Relaxed structures: Co2Si

Films of Co2Si with (010) faces were cut to different thicknesses. Each has the bulk's composition, and bare surfaces. The in-plane lattice was held at the bulk's, and all atoms relaxed.

The (010) surface of Co2Si (Pnma), 3.7 Å film, spin-polarized, relaxed in PBE (VASP):
12
Lattice="7.0371 0 0 0 4.8783 0 0 0 14.8555" pbc="T T F"
Co 6.305 1.219 6.266
Co 4.25 3.658 6.266
Si 3.873 1.219 6.518
Si 6.683 3.658 6.518
Co 1.759 0 6.654
Co 1.759 2.439 6.654
Co 5.278 0 8.201
Co 5.278 2.439 8.201
Si 0.354 1.22 8.338
Si 3.164 3.659 8.338
Co 2.787 1.22 8.59
Co 0.732 3.659 8.59

The (010) surface of Co2Si (Pnma), 5.6 Å film, spin-polarized, relaxed in PBE (VASP):
18
Lattice="7.0371 0 0 0 4.8783 0 0 0 16.7109" pbc="T T F"
Si 4.025 1.502 6.413
Si 6.531 3.942 6.413
Co 6.415 1.552 6.483
Co 1.866 2.362 6.54
Co 4.14 3.991 6.483
Co 1.652 4.801 6.54
Co 5.485 0.043 8.355
Co 3.059 0.799 8.355
Si 0.622 0.947 8.355
Co 5.071 2.483 8.355
Co 0.46 3.238 8.355
Si 2.897 3.386 8.355
Co 6.415 1.552 10.228
Co 1.866 2.362 10.171
Co 4.14 3.991 10.228
Co 1.652 4.801 10.171
Si 4.025 1.502 10.298
Si 6.531 3.942 10.298

The (010) surface of Co2Si (Pnma), 7.4 Å film, spin-polarized, relaxed in PBE (VASP):
24
Lattice="7.0371 0 0 0 4.8783 0 0 0 18.5664" pbc="T T F"
Si 3.993 1.549 6.414
Si 6.563 3.988 6.414
Co 6.361 1.591 6.478
Co 1.827 2.38 6.513
Co 4.195 4.03 6.478
Co 1.691 4.819 6.513
Si 0.688 0.99 8.303
Si 2.831 3.43 8.303
Co 5.502 0.118 8.383
Co 3.067 0.847 8.366
Co 5.053 2.557 8.383
Co 0.451 3.286 8.366
Co 6.586 1.592 10.2
Co 1.984 2.321 10.184
Co 3.97 4.031 10.2
Co 1.535 4.76 10.184
Si 4.206 1.449 10.263
Si 6.349 3.888 10.263
Co 5.346 0.059 12.053
Co 2.842 0.848 12.088
Co 5.21 2.498 12.053
Co 0.677 3.287 12.088
Si 0.475 0.89 12.152
Si 3.044 3.33 12.152
